GaNbO4 (P21/c)

This crystal was derived from AlNbO4 (P21/c; itself made from SnO2 by substitution) by replacing Al by Ga.

VASP relaxed the cell in PBEsol, with PBE PAW potentials (O, Ga_d, Nb_sv), a 520 eV cutoff, Gaussian smearing of 0.02 eV. That geometry also served for SCAN (VASP). A copy was also relaxed with the machine-learned potential MACE-MPA-0.

Computing times, on virtual CPUs of a shared server
Method | k-points | One run
PBEsol (VASP) | 5×5×5 | 3.1 min on 1 CPU
SCAN (VASP) | 5×5×5 | 8.6 min on 1 CPU
MACE-MPA-0 | n/a | under 1 s on 1 CPU
One run is the wall time to compute the 12-atom cell from scratch, at fixed geometry with those k-points, plus any analysis of its bands, orbitals and charges, which differs between methods.

A machine-learned potential finds that this structure, once disturbed, distorts and gains at least 67 meV per atom.

Property | Method and value
Band gap (eV) | PBEsol gives 1.96, SCAN gives 2.34
Formation energy (eV/atom) | PBEsol gives −2.254, MACE-MPA-0 gives −2.244
Volume per atom (Å³) | PBEsol gives 9.91, MACE-MPA-0 gives 10.32
Bulk modulus (GPa) | MACE-MPA-0 gives 213
Harmonic-mean hole mass (m_e) | PBEsol gives 1.51

In PBEsol the gap is indirect; the valence edge is mainly O p; the conduction edge is mainly Nb d.

At 0 K, MACE-MPA-0 finds it unstable, with imaginary vibration at the zone centre (down to 179i cm⁻¹).

The crystal is monoclinic (P21/c). Its primitive cell in POSCAR format:
GaNbO4
1.0
4.9239 0 0.0226
0 4.9368 0
0.0222 0 4.8902
O Ga Nb
8 2 2
Direct
0.3361 0.1573 0.8427
0.1576 0.8437 0.345
0.8424 0.3437 0.155
0.6639 0.6573 0.6573
0.3361 0.3427 0.3427
0.1576 0.6563 0.845
0.8424 0.1563 0.655
0.6639 0.8427 0.1573
0.5 0.5 0
0.5 0 0.5
0 0.5 0.5
0 0 0

Nb has 6 O at 1.98 to 2.02 Å; Ga has 6 O at 2.01 to 2.03 Å.